Orthorhombic SrBiF5 from first principles

SrBiF5 was modelled from SrScF5 (Immm) by replacing Sc by Bi.

Method
The geometry is from HSE06 (VASP, 520 eV cutoff) under symmetry constraints. Single-point runs followed with GLLB-SC (GPAW). Values from r2SCAN (VASP) and the machine-learned potential PET-MAD-S 1.6 follow a separate relaxation.

Computing times, on virtual CPUs of a shared AMD EPYC server
Method | k-points | One run
HSE06 (VASP) | 3×3×3 | not given
r2SCAN (VASP) | 7×7×7 | not given
GLLB-SC (GPAW) | 7×7×7 | 7.1 min on 2 CPUs
TPSS (VASP) | 7×7×7 | not given
HSE06+BSE (VASP) | 5×5×5 | not given
PET-MAD-S 1.6 | n/a | under 1 s on 1 CPU
One run is the wall time to compute the 7-atom cell from scratch, at fixed geometry with those k-points, plus any analysis of its bands, orbitals and charges, which differs between methods. Semilocal runs correct the energies, forces and stresses of HSE06 (VASP) for a coarse k-mesh, and a single run's time leaves them out. The time of a method with +BSE in its name includes its semilocal bands and screening, but not the run whose gap it borrows.

A machine-learned potential finds that this structure, once disturbed, distorts and gains at least 31 meV per atom. Spin-orbit coupling is left out of the properties listed below, though the crystal holds Bi. The HSE06 k-mesh is coarse, which can put its gap about 0.1 eV off.

Structure
The crystal is orthorhombic (Immm). Its primitive cell in extended XYZ format, in Å:
7
Lattice="-2.2246 3.6706 4.5814 2.2246 -3.6706 4.5814 2.2246 3.6706 -4.5814" pbc="T T T"
F 0 3.671 0
F 0 2.284 4.581
F 2.225 1.387 0
F 0 0 2.345
F 0 0 6.818
Bi 0 0 4.581
Sr 0 0 0

Sr has 6 F at 2.34 to 2.62 Å; Bi has 6 F at 2.22 to 2.28 Å.

Stability
At 0 K, PET-MAD-S 1.6 finds it unstable, with imaginary vibration at the zone centre (down to 117i cm⁻¹).

Properties
Band gap (eV): HSE06 gives 5.16, r2SCAN gives 4.33, GLLB-SC gives 6.66
Formation energy (eV/atom): HSE06 gives −3.070, r2SCAN gives −3.171, PET-MAD-S 1.6 gives −3.179
Volume per atom (Å³): HSE06 gives 21.38, r2SCAN gives 21.18, PET-MAD-S 1.6 gives 21.18
Harmonic-mean electron mass (m_e): r2SCAN gives 0.615, GLLB-SC gives 0.671
Harmonic-mean hole mass (m_e): r2SCAN gives 0.67, GLLB-SC gives 0.84

In HSE06 the gap is indirect. Excitons were added by the Bethe-Salpeter equation (HSE06+BSE, in VASP), on PBEsol bands moved rigidly to the gap of HSE06. In tests, such excitons' binding energies lay up to 35% above those of published calculations. The ions are held still. In a polar crystal their screening weakens the real binding, at times severalfold if it is well under 1 eV. The equation's k-mesh and limited bands can put its refractive index 5% off, or 10% near the absorption edge. HSE06's gap is often 1 to 3 eV too narrow in a wide-gap crystal, and about 1 eV in a thin film, which puts the excitons too low by as much, and an index up to 15% too high. In HSE06+BSE, the lowest direct exciton's binding energy is 1.53 eV, the lowest bright exciton's energy is 3.78 eV and the mean refractive index at 589 nm is 1.70. The binding energy counts from the smallest direct gap, and that exciton is bright.